Crystal record: Hf5ZrAlAs2 (Amm2)

Hf5ZrAlAs2 was modelled from Zr6AlAs2 (P-62m) by replacing 83.3% of the Zr by Hf in an ordered pattern.

r2SCAN: meta-GGA DFT (our DFT code), gave the structure
HSE06: hybrid DFT (our DFT code), relaxed for itself
PBEsol: plane-wave DFT (our DFT code), relaxed for itself
PET-OMat-S: machine-learned potential, relaxed for itself

Computing times, on virtual CPUs of a shared AMD EPYC server
Method | k-points | One run
r2SCAN (our DFT code) | 5×5×9 | 2.4 min on 1 CPU
PBEsol (our DFT code) | 5×5×9 | 95 s on 1 CPU
LAK (VASP) | 5×5×9 | not given
HSE06 (our DFT code) | 5×5×9 | 98 s on 8 CPUs
HISS (our DFT code) | 5×5×9 | 2.7 min on 8 CPUs
PET-OMat-S | n/a | under 1 s on 1 CPU
One run is the wall time to compute the 9-atom cell from scratch, at fixed geometry with those k-points, plus any analysis of its bands, orbitals and charges, which differs between methods.

HSE06 tends to make a metal's bands too wide and its moments too large, so a GGA is often nearer to measurement. The density of states is a broadened average over interpolated bands, and can be 20% or more from the value at the Fermi level itself.

The crystal is orthorhombic, Amm2 (No. 38), with a = 3.848 Å, b = 12.622 Å, c = 7.274 Å. Its sites are Al 2a (0, 0, 0.000); As 4e (1/2, 0.1685, 0.500); Hf 2a (0, 0, 0.408), 4d (0, 0.2957, 0.296), 4e (1/2, 0.1257, 0.128); Zr 2b (1/2, 0, 0.746).

Property | r2SCAN | HSE06 | PBEsol | PET-OMat-S
Formation energy (eV/atom) | −0.708 | −0.732 | −0.659 | −0.587
Volume per atom (Å³) | 19.63 | 19.66 | 19.16 | 19.82
Bulk modulus (GPa) | 133 | n/a | 135 | 126
Density of states within 0.4 eV of E_F (states/eV per atom) | 0.34 | 0.26 | 0.41 | n/a
Shear modulus (GPa) | 73 | n/a | 71 | 58
Debye temperature from elasticity (K) | 317 | n/a | 313 | 285

It has no band gap in r2SCAN, and the states at the Fermi level are mainly Hf d. It has none in HSE06 or HISS either.

At 0 K, PBEsol finds no imaginary vibration at the zone centre. Its r2SCAN energy of mixing from Zr6AlAs2 and Hf6AlAs2 in the P-62m structure is +17 meV/atom.